Trigonal MgCd2SSe2 from first principles

The starting structure is that of CdSe (Fm-3m), with 1/3 of the Se replaced by S and 1/3 of the Cd replaced by Mg in one ordered arrangement.

Method
We optimised the atoms and lattice with plane-wave r2SCAN in VASP, keeping the symmetry. We then ran the hybrid HSE06 (VASP) and RPA@r2SCAN (VASP) on the result. For comparison we relaxed it with PBEsol (VASP).

Computing times, on virtual CPUs of a shared Intel Xeon server
Method | k-points | One run
r2SCAN (VASP) | 12×12×4 | not given
r2SCAN (GPAW) | 12×12×4 | 3.2 min on 6 CPUs
PBEsol (VASP) | 12×12×4 | not given
TPSS (VASP) | 12×12×4 | not given
TASK (VASP) | 12×12×4 | not given
HSE06 (VASP) | 12×12×4 | not given
B3LYP (VASP) | 5×5×2 | not given
RPA@r2SCAN (VASP) | n/a | not given
One run is the wall time to compute the 6-atom cell from scratch, at fixed geometry with those k-points, plus any analysis of its bands, orbitals and charges, which differs between methods. HSE06 (VASP) takes its exact exchange from every second k-point along each axis. Semilocal runs correct the energies, forces and stresses of B3LYP (VASP) for a coarse k-mesh, and a single run's time leaves them out. The RPA's time for a cell covers about twenty starts of its program, on the primitive cell and several k-meshes, which count as one run.

The formation energy's elemental references include the S8 molecule. The RPA's numerical error is about 5 meV per atom in a crystal with a clear gap and 15 in one without, or at times three times that, so it doesn't resolve smaller differences.

Structure
The crystal is trigonal (P3m1). Its primitive cell in extended XYZ format, in Å:
6
Lattice="3.9147 0 0 -1.9574 3.3903 0 0 0 9.612" pbc="T T T"
Mg 0 2.26 6.498
S 1.957 1.13 7.903
Se 0 2.26 1.555
Se 0 0 4.93
Cd 0 0 9.504
Cd 1.957 1.13 3.251

Mg has 3 S at 2.66 and 3 Se at 2.75 Å.

Properties
Property | Method and value
Band gap (eV) | r2SCAN gives 0.72, HSE06 gives 1.10, PBEsol gives 0.16
Formation energy (eV/atom) | r2SCAN gives −0.940, PBEsol gives −0.759, RPA@r2SCAN gives −0.987
Volume per atom (Å³) | r2SCAN gives 21.26, PBEsol gives 20.78
Harmonic-mean electron mass (m_e) | r2SCAN gives 0.223
Harmonic-mean hole mass (m_e) | r2SCAN gives 0.58

In r2SCAN the gap is indirect; the valence edge is mainly Se p; the conduction edge is mainly Cd s. TASK in the program VASP disagrees on the band gap, giving 1.42 eV.

Stability
At 0 K, the machine-learned potential PET-OMat-S finds no imaginary vibration in a supercell of 24 atoms.